Crystal record: NbVWSe8 (Cm)

This crystal was built from NbVWO8 (Cm; itself made from V2MoO8 by substitution) by replacing O by Se.

Method
We optimised the atoms and lattice with plane-wave PBEsol in VASP, keeping the symmetry. We then ran r2SCAN (VASP) on the result. For comparison we relaxed it with the machine-learned potential PET-MAD-S 1.6.

Computing times, on virtual CPUs of a shared AMD EPYC server
Method | k-points | One run
PBEsol (VASP) | 6×6×6 | 3.5 min on 8 CPUs
r2SCAN (VASP) | 6×6×6 | 9.5 min on 8 CPUs
PET-MAD-S 1.6 | n/a | under 1 s on 1 CPU
One run is the wall time to compute the 11-atom cell from scratch, at fixed geometry with those k-points, plus any analysis of its bands, orbitals and charges, which differs between methods.

The cell's proportions changed by 41% as it relaxed. A machine-learned potential finds that this structure, once disturbed, distorts and gains at least 33 meV per atom. The density of states is a broadened average over interpolated bands, and can be 20% or more from the value at the Fermi level itself.

Structure
The crystal is monoclinic (Cm). Its primitive cell in extended XYZ format, in Å:
11
Lattice="0 4.7541 0 0.0138 0 6.0836 11.1738 -2.3771 0.1485" pbc="T T T"
Se 11.098 0 3.588
Se 6.698 2.377 0.471
Se 2.192 2.377 0.914
Se 6.74 0 3.383
Se 4.188 0 0.288
Se 4.266 2.377 3.67
Se 9.039 0 0.623
Se 0.703 0 0.19
V 4.362 2.377 5.818
Nb 6.621 0 5.655
W 0.03 2.377 5.666

Properties
Property | Method and value
Formation energy (eV/atom) | PBEsol gives −0.171
Volume per atom (Å³) | PBEsol gives 29.38, PET-MAD-S 1.6 gives 33.01
Density of states within 0.4 eV of E_F (states/eV per atom) | PBEsol gives 0.33, r2SCAN gives 0.29

It has no band gap in PBEsol, and the states at the Fermi level are mainly Se p and V d. Local-orbital PBEsol in the program SIESTA has no result, as its relaxation didn't settle in 14 steps.

Stability
At 0 K, PET-MAD-S 1.6 finds it unstable, with imaginary vibration at the zone centre (down to 65i cm⁻¹).